Relaxed structures: Ge2Sb2Te5

A uniaxial stress strained Ge2Sb2Te5 along [001]. Positive strain is tensile. Indices refer to the conventional cell of the ordered crystal (Cm). On the tetragonal axes of the simpler crystal in which Ge and Sb aren't told apart, [001] is of the type <100>. The atoms and the rest of the lattice relaxed, so that the only stress is the imposed one.

Ge2Sb2Te5 (Cm), -2.4% uniaxial strain along [001], relaxed in PBEsol (VASP):
{"group": "Cm", "cell": {"a": 13.136, "b": 6.015, "c": 9.208, "beta": 133.28}, "sites": [["Ge", "2a", 0.0841, 0, 0.3627], ["Ge", "2a", 0.4852, 0, 0.9852], ["Sb", "2a", 0.1883, 0.5, 0.8027], ["Sb", "2a", 0.3163, 0, 0.212], ["Te", "2a", 0.0016, 0, 0.9968], ["Te", "2a", 0.1107, 0.5, 0.4031], ["Te", "2a", 0.205, 0, 0.8006], ["Te", "2a", 0.3107, 0.5, 0.2264], ["Te", "2a", 0.3982, 0, 0.6105]]}

Ge2Sb2Te5 (Cm), -1.2% uniaxial strain along [001], relaxed in PBEsol (VASP):
{"group": "Cm", "cell": {"a": 13.244, "b": 6.012, "c": 9.323, "beta": 134.02}, "sites": [["Ge", "2a", 0.0859, 0, 0.3644], ["Ge", "2a", 0.4854, 0, 0.9838], ["Sb", "2a", 0.1886, 0.5, 0.8025], ["Sb", "2a", 0.3169, 0, 0.2117], ["Te", "2a", 0.0016, 0, 0.9999], ["Te", "2a", 0.1105, 0.5, 0.4041], ["Te", "2a", 0.2045, 0, 0.8011], ["Te", "2a", 0.3093, 0.5, 0.2226], ["Te", "2a", 0.3973, 0, 0.6099]]}

Ge2Sb2Te5 (Cm), +1.2% uniaxial strain along [001], relaxed in PBEsol (VASP):
{"group": "Cm", "cell": {"a": 13.426, "b": 6.009, "c": 9.463, "beta": 134.66}, "sites": [["Ge", "2a", 0.2788, 0, 0.1901], ["Ge", "2a", 0.4941, 0, 0.0085], ["Sb", "2a", 0.1128, 0, 0.424], ["Sb", "2a", 0.3915, 0.5, 0.5747], ["Te", "2a", 0.0049, 0, 0.0034], ["Te", "2a", 0.0982, 0.5, 0.3937], ["Te", "2a", 0.2135, 0, 0.8174], ["Te", "2a", 0.2973, 0.5, 0.187], ["Te", "2a", 0.4089, 0, 0.6011]]}

Ge2Sb2Te5 (Cm), +2.4% uniaxial strain along [001], relaxed in PBEsol (VASP):
{"group": "Cm", "cell": {"a": 13.425, "b": 6.009, "c": 9.424, "beta": 133.97}, "sites": [["Ge", "2a", 0.2789, 0, 0.1877], ["Ge", "2a", 0.4907, 0, 0.005], ["Sb", "2a", 0.1126, 0, 0.4222], ["Sb", "2a", 0.3881, 0.5, 0.5712], ["Te", "2a", 0.0087, 0, 0.0078], ["Te", "2a", 0.0991, 0.5, 0.396], ["Te", "2a", 0.2147, 0, 0.8197], ["Te", "2a", 0.2997, 0.5, 0.1893], ["Te", "2a", 0.4074, 0, 0.6012]]}

Ge2Sb2Te5 (Cm), +2.4% uniaxial strain along [001], other dimensions held, relaxed in PBEsol (VASP):
{"group": "Cm", "cell": {"a": 13.514, "b": 6.01, "c": 9.494, "beta": 134.36}, "sites": [["Ge", "2a", 0.01, 0.5, 0.0243], ["Ge", "2a", 0.2207, 0.5, 0.6321], ["Sb", "2a", 0.1113, 0, 0.7949], ["Sb", "2a", 0.3884, 0.5, 0.2005], ["Te", "2a", 0.0944, 0.5, 0.7884], ["Te", "2a", 0.2, 0, 0.5897], ["Te", "2a", 0.2849, 0.5, 0.3886], ["Te", "2a", 0.3998, 0, 0.194], ["Te", "2a", 0.4905, 0.5, 0.9875]]}
